Relaxed structures: TiSiC2

In TiSiC2, one Si atom in 7 was replaced by Al, In or Sb. All runs used one cell of 28 atoms, in which the atoms and the lattice relaxed.

Al substituting for Si in TiSiC2 (R3m), 1 in 7, relaxed in PBEsol:
{"group": "R3", "cell": {"a": 8.432, "c": 15.99}, "sites": [["Al", "3a", 0, 0, 0.3416], ["C", "3a", 0, 0, 0.215], ["C", "3a", 0, 0, 0.7078], ["C", "9b", 0.0463, 0.2364, 0.8875], ["C", "9b", 0.0512, 0.254, 0.3784], ["C", "9b", 0.1403, 0.7104, 0.7086], ["C", "9b", 0.1422, 0.7145, 0.2204], ["Si", "9b", 0.0435, 0.2356, 0.0062], ["Si", "9b", 0.1434, 0.7137, 0.3391], ["Ti", "3a", 0, 0, 0.8372], ["Ti", "9b", 0.0478, 0.2383, 0.5048], ["Ti", "9b", 0.1433, 0.7157, 0.8379]]}

In substituting for Si in TiSiC2 (R3m), 1 in 7, spin-polarized, relaxed in PBEsol:
{"group": "R3", "cell": {"a": 8.501, "c": 16.042}, "sites": [["C", "3a", 0, 0, 0.4214], ["C", "3a", 0, 0, 0.9214], ["C", "9b", 0.0462, 0.235, 0.6023], ["C", "9b", 0.0563, 0.2756, 0.0958], ["C", "9b", 0.1372, 0.7063, 0.4223], ["C", "9b", 0.1409, 0.7138, 0.9342], ["In", "3a", 0, 0, 0.0587], ["Si", "9b", 0.0382, 0.2302, 0.7204], ["Si", "9b", 0.144, 0.7101, 0.0525], ["Ti", "3a", 0, 0, 0.5513], ["Ti", "9b", 0.0475, 0.2398, 0.2206], ["Ti", "9b", 0.1416, 0.7171, 0.5511]]}

Sb substituting for Si in TiSiC2 (R3m), 1 in 7, spin-polarized, relaxed in PBEsol:
{"group": "R3", "cell": {"a": 8.457, "c": 16.188}, "sites": [["C", "3a", 0, 0, 0.4232], ["C", "3a", 0, 0, 0.9227], ["C", "9b", 0.049, 0.2377, 0.6023], ["C", "9b", 0.0528, 0.2614, 0.0934], ["C", "9b", 0.1395, 0.7102, 0.422], ["C", "9b", 0.1417, 0.714, 0.9352], ["Sb", "3a", 0, 0, 0.0539], ["Si", "9b", 0.0418, 0.2309, 0.7198], ["Si", "9b", 0.1438, 0.709, 0.0529], ["Ti", "3a", 0, 0, 0.5533], ["Ti", "9b", 0.0476, 0.24, 0.223], ["Ti", "9b", 0.1385, 0.7153, 0.5504]]}
